Relaxed structures: In3Al2P5

In In3Al2P5, every P atom was replaced by N, As or Sb. Each began in the structure of In3Al2P5, and the atoms and the lattice relaxed within its symmetry.

In3Al2P5 (R3m), relaxed in r2SCAN:
{"group": "R3m", "cell": {"a": 4.052, "c": 49.781}, "sites": [["Al", "3a", 0, 0, 0.6022], ["Al", "3a", 0, 0, 0.9977], ["In", "3a", 0, 0, 0.2029], ["In", "3a", 0, 0, 0.3967], ["In", "3a", 0, 0, 0.7999], ["P", "3a", 0, 0, 0.1518], ["P", "3a", 0, 0, 0.3452], ["P", "3a", 0, 0, 0.5549], ["P", "3a", 0, 0, 0.7488], ["P", "3a", 0, 0, 0.9499]]}

In3Al2P5 (R3m), relaxed in HSE06:
{"group": "R3m", "cell": {"a": 4.05, "c": 49.726}, "sites": [["Al", "3a", 0, 0, 0.0023], ["Al", "3a", 0, 0, 0.3978], ["In", "3a", 0, 0, 0.2001], ["In", "3a", 0, 0, 0.6032], ["In", "3a", 0, 0, 0.7971], ["P", "3a", 0, 0, 0.0501], ["P", "3a", 0, 0, 0.2512], ["P", "3a", 0, 0, 0.4452], ["P", "3a", 0, 0, 0.6547], ["P", "3a", 0, 0, 0.8482]]}

In3Al2N5 (R3m), relaxed in r2SCAN:
{"group": "R3m", "cell": {"a": 3.349, "c": 41.63}, "sites": [["Al", "3a", 0, 0, 0.603], ["Al", "3a", 0, 0, 0.9954], ["In", "3a", 0, 0, 0.2048], ["In", "3a", 0, 0, 0.3945], ["In", "3a", 0, 0, 0.7998], ["N", "3a", 0, 0, 0.1534], ["N", "3a", 0, 0, 0.342], ["N", "3a", 0, 0, 0.5584], ["N", "3a", 0, 0, 0.7483], ["N", "3a", 0, 0, 0.9502]]}

In3Al2N5 (R3m), relaxed in PBEsol:
{"group": "R3m", "cell": {"a": 3.347, "c": 41.542}, "sites": [["Al", "3a", 0, 0, 0.6031], ["Al", "3a", 0, 0, 0.9956], ["In", "3a", 0, 0, 0.2047], ["In", "3a", 0, 0, 0.3946], ["In", "3a", 0, 0, 0.7998], ["N", "3a", 0, 0, 0.1533], ["N", "3a", 0, 0, 0.3421], ["N", "3a", 0, 0, 0.5583], ["N", "3a", 0, 0, 0.7483], ["N", "3a", 0, 0, 0.9501]]}

In3Al2N5 (R3m), relaxed in HSE06:
{"group": "R3m", "cell": {"a": 3.345, "c": 41.458}, "sites": [["Al", "3a", 0, 0, 0.603], ["Al", "3a", 0, 0, 0.9955], ["In", "3a", 0, 0, 0.2048], ["In", "3a", 0, 0, 0.3947], ["In", "3a", 0, 0, 0.7999], ["N", "3a", 0, 0, 0.1533], ["N", "3a", 0, 0, 0.3422], ["N", "3a", 0, 0, 0.5582], ["N", "3a", 0, 0, 0.7483], ["N", "3a", 0, 0, 0.9501]]}

In3Al2As5 (R3m), relaxed in r2SCAN:
{"group": "R3m", "cell": {"a": 4.194, "c": 51.525}, "sites": [["Al", "3a", 0, 0, 0.0022], ["Al", "3a", 0, 0, 0.3979], ["As", "3a", 0, 0, 0.0501], ["As", "3a", 0, 0, 0.2512], ["As", "3a", 0, 0, 0.4454], ["As", "3a", 0, 0, 0.6546], ["As", "3a", 0, 0, 0.8483], ["In", "3a", 0, 0, 0.2001], ["In", "3a", 0, 0, 0.6031], ["In", "3a", 0, 0, 0.7972]]}

In3Al2As5 (R3m), relaxed in PBEsol:
{"group": "R3m", "cell": {"a": 4.185, "c": 51.351}, "sites": [["Al", "3a", 0, 0, 0.0021], ["Al", "3a", 0, 0, 0.3978], ["As", "3a", 0, 0, 0.0501], ["As", "3a", 0, 0, 0.2512], ["As", "3a", 0, 0, 0.4455], ["As", "3a", 0, 0, 0.6545], ["As", "3a", 0, 0, 0.8483], ["In", "3a", 0, 0, 0.2001], ["In", "3a", 0, 0, 0.6031], ["In", "3a", 0, 0, 0.7973]]}

In3Al2Sb5 (R3m), relaxed in r2SCAN:
{"group": "R3m", "cell": {"a": 4.526, "c": 55.514}, "sites": [["Al", "3a", 0, 0, 0.6018], ["Al", "3a", 0, 0, 0.9983], ["In", "3a", 0, 0, 0.2022], ["In", "3a", 0, 0, 0.3975], ["In", "3a", 0, 0, 0.7999], ["Sb", "3a", 0, 0, 0.1514], ["Sb", "3a", 0, 0, 0.3463], ["Sb", "3a", 0, 0, 0.5538], ["Sb", "3a", 0, 0, 0.749], ["Sb", "3a", 0, 0, 0.9499]]}

In3Al2Sb5 (R3m), relaxed in PBEsol:
{"group": "R3m", "cell": {"a": 4.506, "c": 55.21}, "sites": [["Al", "3a", 0, 0, 0.0016], ["Al", "3a", 0, 0, 0.3981], ["In", "3a", 0, 0, 0.2001], ["In", "3a", 0, 0, 0.6025], ["In", "3a", 0, 0, 0.7978], ["Sb", "3a", 0, 0, 0.0501], ["Sb", "3a", 0, 0, 0.251], ["Sb", "3a", 0, 0, 0.4463], ["Sb", "3a", 0, 0, 0.6537], ["Sb", "3a", 0, 0, 0.8487]]}

In3Al2Sb5 (R3m), relaxed in HSE06:
{"group": "R3m", "cell": {"a": 4.52, "c": 55.45}, "sites": [["Al", "3a", 0, 0, 0.0017], ["Al", "3a", 0, 0, 0.3982], ["In", "3a", 0, 0, 0.2001], ["In", "3a", 0, 0, 0.6025], ["In", "3a", 0, 0, 0.7978], ["Sb", "3a", 0, 0, 0.0501], ["Sb", "3a", 0, 0, 0.251], ["Sb", "3a", 0, 0, 0.4463], ["Sb", "3a", 0, 0, 0.6537], ["Sb", "3a", 0, 0, 0.8487]]}

In3Al2As5 (R3m), held on the lattice of In3Al2P5, relaxed in r2SCAN:
{"group": "R3m", "cell": {"a": 4.052, "c": 49.781}, "sites": [["Al", "3a", 0, 0, 0.0021], ["Al", "3a", 0, 0, 0.3974], ["As", "3a", 0, 0, 0.0501], ["As", "3a", 0, 0, 0.2513], ["As", "3a", 0, 0, 0.445], ["As", "3a", 0, 0, 0.655], ["As", "3a", 0, 0, 0.8481], ["In", "3a", 0, 0, 0.2003], ["In", "3a", 0, 0, 0.6036], ["In", "3a", 0, 0, 0.7972]]}

In3Al2As5 (R3m), held on the lattice of In3Al2P5, relaxed in PBEsol:
{"group": "R3m", "cell": {"a": 4.039, "c": 49.56}, "sites": [["Al", "3a", 0, 0, 0.002], ["Al", "3a", 0, 0, 0.3972], ["As", "3a", 0, 0, 0.0502], ["As", "3a", 0, 0, 0.2513], ["As", "3a", 0, 0, 0.445], ["As", "3a", 0, 0, 0.655], ["As", "3a", 0, 0, 0.8482], ["In", "3a", 0, 0, 0.2003], ["In", "3a", 0, 0, 0.6036], ["In", "3a", 0, 0, 0.7972]]}

In3Al2As5 (R3m), held on the lattice of In3Al2P5, relaxed in HSE06:
{"group": "R3m", "cell": {"a": 4.05, "c": 49.726}, "sites": [["Al", "3a", 0, 0, 0.6026], ["Al", "3a", 0, 0, 0.9979], ["As", "3a", 0, 0, 0.1518], ["As", "3a", 0, 0, 0.3451], ["As", "3a", 0, 0, 0.555], ["As", "3a", 0, 0, 0.7487], ["As", "3a", 0, 0, 0.9499], ["In", "3a", 0, 0, 0.2028], ["In", "3a", 0, 0, 0.3964], ["In", "3a", 0, 0, 0.7997]]}
